Computed properties of Pd2Cu7 (P-31m)

The starting structure is a calculated one from the Alexandria database (agm005532506).

Method
r2SCAN: meta-GGA DFT (our DFT code), gave the structure
HSE06: hybrid DFT (our DFT code), at the r2SCAN geometry
PBEsol: plane-wave DFT (our DFT code), relaxed for itself
MACE-MPA-0: machine-learned potential, relaxed for itself

Computing times, on virtual CPUs of a shared AMD EPYC server
Method | k-points | One run
r2SCAN (our DFT code) | 8×8×5 | 45 s on 1 CPU
r2SCAN (VASP) | 8×8×5 | not given
PBEsol (our DFT code) | 8×8×5 | 30 s on 1 CPU
r2SCAN+SOC (our DFT code) | 8×8×5 | 56 s on 2 CPUs
HSE06 (our DFT code) | 8×8×5 | 46 s on 8 CPUs
HISS (our DFT code) | 8×8×5 | 42 s on 8 CPUs
MACE-MPA-0 | n/a | under 1 s on 1 CPU
One run is the wall time to compute the 9-atom cell from scratch, at fixed geometry with those k-points, plus any analysis of its bands, orbitals and charges, which differs between methods.

HSE06 tends to make a metal's bands too wide and its moments too large, so a GGA is often nearer to measurement. The density of states is a broadened average over interpolated bands, and can be 20% or more from the value at the Fermi level itself.

Structure
The crystal is trigonal (P-31m). Its primitive cell in extended XYZ format, in Å:
9
Lattice="4.5267 0 0 -2.2633 3.9202 0 0 0 6.2651" pbc="T T T"
Cu 0 0 0
Cu 1.491 0 2.133
Cu 3.036 0 4.132
Cu -0.745 1.291 2.133
Cu -1.518 2.629 4.132
Cu 1.518 2.629 2.133
Cu 0.745 1.291 4.132
Pd 0 2.613 0
Pd 2.263 1.307 0

Stability
At 0 K, PBEsol finds no imaginary vibration at the zone centre.

Properties
Property | r2SCAN | HSE06 | PBEsol | MACE-MPA-0
Formation energy (eV/atom) | −0.046 | n/a | −0.042 | −0.053
Volume per atom (Å³) | 12.35 | n/a | 12.17 | 12.90
Bulk modulus (GPa) | n/a | n/a | 176 | 144
Density of states at E_F (states/eV per atom) | 0.34 | 0.25 | 0.37 | n/a
Shear modulus (GPa) | n/a | n/a | 56 | 53
Debye temperature from elasticity (K) | n/a | n/a | 346 | 339
Highest phonon at Γ (cm⁻¹) | n/a | n/a | 245 | 225

It has no band gap in r2SCAN. It has none in HSE06 or HISS either.